Relaxed structures from a DFT study of Be on Ti's site in TiO2 (I41/amd)

They can include metastable forms and reference structures, such as a clean host or a free molecule. Learned potentials proposed many of the starting structures, and made any amorphous part.

A periodic cell (BeO48Ti23), relaxed in HSE06:
72
Lattice="0 0 9.58 -7.5551 7.5551 0 -9.4438 -1.8888 4.79" pbc="T T T"
Ti -3.754 2.807 1.221
Ti -7.557 6.303 1.283
O -9.395 6.671 1.614
O -5.699 2.771 1.658
O -7.568 2.801 3.208
O -3.803 2.776 3.234
O -7.549 6.517 3.227
O -11.305 6.595 3.169
Ti -5.641 -0.968 3.603
Ti -5.631 2.804 3.608
Ti -9.446 2.886 3.649
Ti -9.44 6.654 3.633
O -9.457 0.85 3.792
O -5.683 0.907 4.026
O -1.835 0.946 3.984
O -13.178 4.709 4.02
O -9.459 4.696 4.019
O -5.65 4.7 4.019
O -9.42 0.131 5.036
O -5.654 -0.97 5.58
O -13.319 2.829 5.572
O -9.367 2.766 5.557
O -5.635 2.825 5.591
O -9.461 6.588 5.556
Ti -5.673 0.92 5.996
Ti -1.929 0.965 5.969
Ti -13.217 4.697 5.987
Ti -9.443 4.663 5.994
Ti -5.624 4.674 5.986
Be -9.064 1.302 6.23
O -11.464 1.032 6.444
O -3.764 0.956 6.4
O -7.467 1.05 6.437
O -11.32 4.66 6.406
O -7.545 4.711 6.443
O -15.142 4.779 6.417
O -9.396 0.985 7.823
O -1.883 0.851 7.932
O -5.633 0.87 7.991
O -13.213 4.689 7.958
O -9.42 4.709 7.972
O -5.671 4.737 7.984
Ti -7.56 0.9 8.345
Ti -11.276 0.964 8.265
Ti -3.778 0.93 8.395
Ti -7.529 4.624 8.373
Ti -15.093 4.699 8.392
Ti -11.32 4.696 8.397
O -7.558 -0.973 8.782
O -11.313 2.811 8.807
O -7.52 2.813 8.816
O -3.762 2.813 8.794
O -11.311 6.573 8.802
O -7.54 6.665 9.004
O -11.313 0.923 10.376
O -7.567 0.884 10.362
O -3.765 0.916 10.353
O -7.572 4.604 10.432
O -15.077 4.694 10.357
O -11.288 4.695 10.365
Ti -7.49 -1.012 10.769
Ti -11.306 2.771 10.789
Ti -11.294 6.586 10.764
Ti -7.547 2.67 10.856
O -9.423 -1.006 11.151
O -5.628 -0.959 11.183
O -13.215 2.815 11.212
O -9.45 2.759 11.229
O -7.518 -1.04 12.719
O -11.337 2.823 12.778
Ti -9.441 -1.043 13.025
Ti -13.2 2.808 13.194

A periodic cell (BeO48Ti23, charge -1, atomic moments summing to 0.8 μB), relaxed in r2SCAN:
72
Lattice="0 0 9.58 -7.5551 7.5551 0 -9.4438 -1.8888 4.79" pbc="T T T"
Ti -3.665 2.81 1.206
Ti -7.557 6.577 1.217
O -5.661 2.831 1.615
O -9.429 6.702 1.602
O -7.543 2.84 3.198
O -3.752 2.824 3.179
O -11.319 6.583 3.176
O -7.548 6.58 3.221
Ti -5.65 -0.953 3.591
Ti -5.651 2.825 3.562
Ti -9.433 6.57 3.646
O -9.442 0.903 3.731
Ti -9.435 2.718 3.673
O -5.67 0.936 3.988
O -1.895 0.932 4.007
O -13.196 4.712 4.006
O -9.439 4.694 4.022
O -5.636 4.714 4.002
O -5.652 -0.949 5.574
O -9.423 2.748 5.592
O -13.233 2.825 5.589
O -5.706 2.826 5.587
O -9.468 6.594 5.588
O -9.44 -0.754 5.724
Ti -5.792 0.935 5.983
Ti -1.954 0.914 5.974
Ti -9.434 4.582 5.969
Ti -13.203 4.71 5.986
Ti -5.644 4.693 5.991
Be -9.348 0.814 6.336
O -11.282 0.877 6.383
O -7.632 0.878 6.374
O -3.81 0.955 6.38
O -11.325 4.7 6.399
O -7.55 4.749 6.423
O -15.116 4.814 6.392
O -9.432 0.944 7.968
O -1.917 0.89 7.974
O -5.701 0.959 7.95
O -13.216 4.701 7.966
O -9.434 4.721 7.997
O -5.665 4.744 7.985
Ti -11.294 0.933 8.362
Ti -3.804 0.943 8.352
Ti -7.591 0.969 8.386
Ti -15.103 4.724 8.391
Ti -11.317 4.707 8.392
Ti -7.556 4.757 8.393
O -7.534 -0.945 8.8
O -11.329 2.826 8.793
O -3.765 2.825 8.779
O -7.534 2.86 8.808
O -11.362 6.607 8.781
O -7.556 6.662 8.872
O -11.314 0.937 10.377
O -7.577 0.947 10.378
O -3.807 0.939 10.355
O -15.093 4.714 10.37
O -11.322 4.728 10.37
O -7.542 4.748 10.416
Ti -7.537 -0.965 10.773
Ti -11.275 2.81 10.791
Ti -7.544 2.817 10.804
Ti -11.316 6.615 10.769
O -9.446 -0.988 11.163
O -5.659 -0.932 11.18
O -13.215 2.824 11.192
O -9.434 2.872 11.171
O -7.539 -1.003 12.765
O -11.327 2.833 12.772
Ti -9.455 -0.877 13.072
Ti -13.206 2.818 13.171

A periodic cell (BeO48Ti23, charge +1, net moment 1 μB), relaxed in DD-RSH-CAM:
72
Lattice="0 0 9.58 -7.5551 7.5551 0 -9.4438 -1.8888 4.79" pbc="T T T"
Ti -3.788 2.851 1.156
Ti -7.547 6.641 1.188
O -5.666 2.888 1.648
O -9.445 6.593 1.604
O -7.526 6.637 3.146
O -7.582 2.805 3.194
O -3.807 2.862 3.179
O -11.311 6.637 3.156
Ti -5.63 -0.95 3.591
Ti -5.754 2.849 3.574
Ti -9.418 6.597 3.578
Ti -9.483 2.807 3.722
O -5.588 0.958 3.981
O -1.82 0.999 3.974
O -13.196 4.733 4.023
O -5.681 4.715 4.027
O -9.429 4.776 3.959
O -9.572 0.909 4.132
O -9.568 -1.002 5.531
O -9.468 2.985 5.529
O -9.379 6.667 5.514
O -5.691 -0.897 5.563
O -13.194 2.838 5.553
O -5.719 2.796 5.574
Be -9.981 0.548 5.652
Ti -5.337 0.951 5.887
Ti -1.727 0.959 5.905
Ti -13.205 4.73 5.988
Ti -9.426 4.727 5.96
Ti -5.65 4.689 6.004
O -11.334 0.882 6.442
O -3.655 0.968 6.351
O -15.095 4.743 6.41
O -7.528 4.748 6.428
O -11.334 4.804 6.409
O -8.741 0.926 6.923
O -5.696 0.946 7.776
O -1.863 0.91 7.934
O -13.215 4.693 7.947
O -9.425 4.728 7.954
O -5.642 4.697 7.954
O -9.282 0.957 8.09
Ti -11.508 0.963 8.344
Ti -3.653 0.92 8.411
Ti -15.094 4.703 8.368
Ti -11.305 4.711 8.356
Ti -7.55 4.755 8.367
Ti -7.329 0.954 8.64
O -7.507 -0.942 8.842
O -11.295 2.832 8.766
O -7.527 2.82 8.839
O -3.757 2.827 8.802
O -11.334 6.621 8.788
O -7.491 6.595 8.785
O -3.789 0.941 10.317
O -11.303 0.964 10.319
O -11.315 4.718 10.325
O -7.39 0.941 10.427
O -15.092 4.701 10.365
O -7.57 4.731 10.36
Ti -7.491 -1.04 10.805
Ti -11.287 2.822 10.765
Ti -7.602 2.927 10.803
Ti -11.296 6.576 10.769
O -5.642 -1.001 11.218
O -9.382 -0.895 11.197
O -13.207 2.811 11.196
O -9.432 2.809 11.182
O -11.321 2.846 12.733
O -7.528 -0.93 12.763
Ti -9.399 -0.921 13.201
Ti -13.201 2.846 13.153
